Trigonal HfTi3S3Se5 from first principles

HfTi3S3Se5 was derived from HfSn3S3Se5 (P3m1; itself made from SnSe2 by substitution) by replacing Sn by Ti.

Our DFT code relaxed the cell in rVV10, with our DFT code's soft PAW datasets, plane waves to 420 eV, Gaussian smearing of 0.1 eV. A copy was also relaxed with the hybrid HSE06+D3(BJ) (our DFT code).

Computing times, on virtual CPUs of a shared AMD EPYC server
Method | k-points | One run
rVV10 (our DFT code) | 9×9×1 | 31 s on 1 CPU
r2SCAN+D3(BJ) (our DFT code) | 9×9×1 | 26 s on 1 CPU
HLE17 (VASP) | 9×9×1 | not given
HISS (our DFT code) | 5×5×1 | 60 s on 2 CPUs
HSE06+D3(BJ) (our DFT code) | 9×9×1 | 76 s on 4 CPUs
HSE06+D3(BJ) (VASP) | 10×10×1 | not given
PBEsol+DMFT (w2dynamics) | 10×10×2 | not given
One run is the wall time to compute the 12-atom cell from scratch, at fixed geometry with those k-points, plus any analysis of its bands, orbitals and charges, which differs between methods. HSE06+D3(BJ) (VASP) takes its exact exchange from every second k-point along each axis. DMFT's k-points and times are for primitive cells, which can have fewer atoms, and one run covers its bands and all the iterations of its loop.

The formation energy's elemental references include the S8 molecule. HSE06+D3(BJ) (our DFT code): In tests on layered crystals, this functional made a layer's own lattice about 1% too small, and put the layers about 3% too close. HSE06+D3(BJ) tends to make a metal's bands too wide and its moments too large, so a GGA is often nearer to measurement. The density of states is a broadened average over interpolated bands, and can be 20% or more from the value at the Fermi level itself. The geometry comes from the rVV10 functional, which tends to make lattice constants too large, by up to about 3%.

data_HfTi3S3Se5
_symmetry_space_group_name_H-M 'P3m1'
_symmetry_Int_Tables_number 156
_cell_length_a 3.586
_cell_length_b 3.586
_cell_length_c 23.999
_cell_angle_alpha 90
_cell_angle_beta 90
_cell_angle_gamma 120
loop_
_atom_site_label
_atom_site_fract_x
_atom_site_fract_y
_atom_site_fract_z
S1 0.3333 0.6667 0.0663
S2 0.3333 0.6667 0.3121
S3 0.6667 0.3333 0.6866
Se1 0.6667 0.3333 0.1909
Se2 0.6667 0.3333 0.4349
Se3 0.3333 0.6667 0.5638
Se4 0.6667 0.3333 0.9344
Se5 0.3333 0.6667 0.8078
Ti1 0 0 0.2577
Ti2 0 0 0.4994
Ti3 0 0 0.741
Hf1 0 0 0.0052

Formation energy (eV/atom): rVV10 gives −1.262, HSE06+D3(BJ) gives −1.449
Volume per atom (Å³): rVV10 gives 22.28, HSE06+D3(BJ) gives 20.25
Bulk modulus (GPa): rVV10 gives 38, HSE06+D3(BJ) gives 47
Density of states within 0.4 eV of E_F (states/eV per atom): rVV10 gives 0.34, HSE06+D3(BJ) gives 0.13

It has no band gap in rVV10, and the states at the Fermi level are mainly Ti d. It has none in HSE06+D3(BJ) either. Dynamical mean-field theory (PBEsol+DMFT in w2dynamics; U = 3.7 eV and J = 0.57 eV on Ti d; a static U of 3 eV on S p and 3 eV on Se p) describes the paramagnet at 600 K. Such results depend on U and J, and some true Mott insulators stay metals. The paramagnet is a Fermi liquid. It has a mass enhancement of 1.1 and no large unscreened d moment.

At 0 K, rVV10 finds no imaginary vibration at the zone centre.